ScIn3O6 (R3)

ScIn3O6 was built from In2O3 (R-3c) by replacing 25% of the In by Sc in an ordered pattern.

Method
Structure relaxed by PBE in a DFT program. Relaxed separately: the machine-learned potential MACE-MPA-0.

Computing times, on virtual CPUs of a shared Intel Xeon (Granite Rapids) server
Method | k-points | One run
PBE | 6×6×6 | 94 s on 1 CPU
MACE-MPA-0 | n/a | under 1 s on 1 CPU
One run is the wall time to compute the 10-atom cell from scratch, at fixed geometry with those k-points, plus any analysis of its bands, orbitals and charges, which differs between methods.

Structure
The crystal is trigonal (R3). Its primitive cell in extended XYZ format, in Å:
10
Lattice="2.7583 1.5925 4.8991 -2.7583 1.5925 4.8991 0 -3.185 4.8991" pbc="T T T"
O -1.969 -0.183 6.096
O 0.827 1.797 6.096
O 1.143 -1.614 6.096
O 1.869 0.176 8.575
O -1.086 1.531 8.575
O -0.782 -1.706 8.575
Sc 0 0 9.483
In 0 0 12.617
In 0 0 5.257
In 0 0 2.115

Sc has 6 O at 2.09 to 2.21 Å; In has 6 O at 2.15 to 2.30 Å.

Properties
Property | Method and value
Band gap (eV) | PBE gives 2.02
Formation energy (eV/atom) | PBE gives −2.008, MACE-MPA-0 gives −2.195
Volume per atom (Å³) | PBE gives 12.91, MACE-MPA-0 gives 12.93
Bulk modulus (GPa) | PBE gives 156, MACE-MPA-0 gives 156
Harmonic-mean electron mass (m_e) | PBE gives 0.263
Shear modulus (GPa) | PBE gives 63, MACE-MPA-0 gives 65
Debye temperature from elasticity (K) | PBE gives 452, MACE-MPA-0 gives 458

In PBE the gap is indirect; the valence edge is mainly O p; the conduction edge is mainly In s and O s.

Stability
At 0 K, PBE finds no imaginary vibration at the zone centre. Its PBE energy of mixing from In2O3 and Sc2O3 in the R-3c structure is +14 meV/atom.